HfZr3Nb4N8 (P-6m2)

HfZr3Nb4N8 was derived from ZrNbN2 (P-6m2; itself made from ZrN by substitution) by replacing 25% of the Zr by Hf in an ordered pattern.

The geometry is from PBEsol (VASP, 520 eV cutoff) under symmetry constraints. Values from the machine-learned potential PET-MAD-S 1.6 follow a separate relaxation.

Computing times, on virtual CPUs of a shared server
Method | k-points | One run
PBEsol (VASP) | 5×6×6 | 3 min on 2 CPUs
PET-MAD-S 1.6 | n/a | under 1 s on 1 CPU
One run is the wall time to compute the 16-atom cell from scratch, at fixed geometry with those k-points, plus any analysis of its bands, orbitals and charges, which differs between methods.

The density of states is a broadened average over interpolated bands, and can be 20% or more from the value at the Fermi level itself.

The crystal is hexagonal (P-6m2). Its primitive cell in extended XYZ format, in Å:
16
Lattice="0 0 -5.5018 -3.0392 -5.2641 0 -3.0392 5.2641 0" pbc="T T T"
N -4.559 0.861 -1.325
N -3.054 -1.746 -1.325
N -3.025 3.518 -1.325
N -1.52 0.877 -1.315
N -4.559 0.861 -4.177
N -3.054 -1.746 -4.177
N -3.025 3.518 -4.177
N -1.52 0.877 -4.187
Hf -4.559 -0.877 -2.751
Zr -3.04 -3.51 -2.751
Zr -3.039 1.754 -2.751
Zr -1.52 -0.877 -2.751
Nb -1.52 2.632 0
Nb 0 0 0
Nb -3.039 0 0
Nb -1.52 -2.632 0

At 0 K, PET-MAD-S 1.6 finds no imaginary vibration at the zone centre.

Method | Formation energy (eV/atom) | Volume per atom (Å³) | Bulk modulus (GPa) | Density of states within 0.4 eV of E_F (states/eV per atom)
PBEsol | −1.622 | 11.00 | n/a | 0.37
PET-MAD-S 1.6 | −1.658 | 11.25 | 243 | n/a

It has no band gap in PBEsol, and the states at the Fermi level are mainly Zr d and Nb d.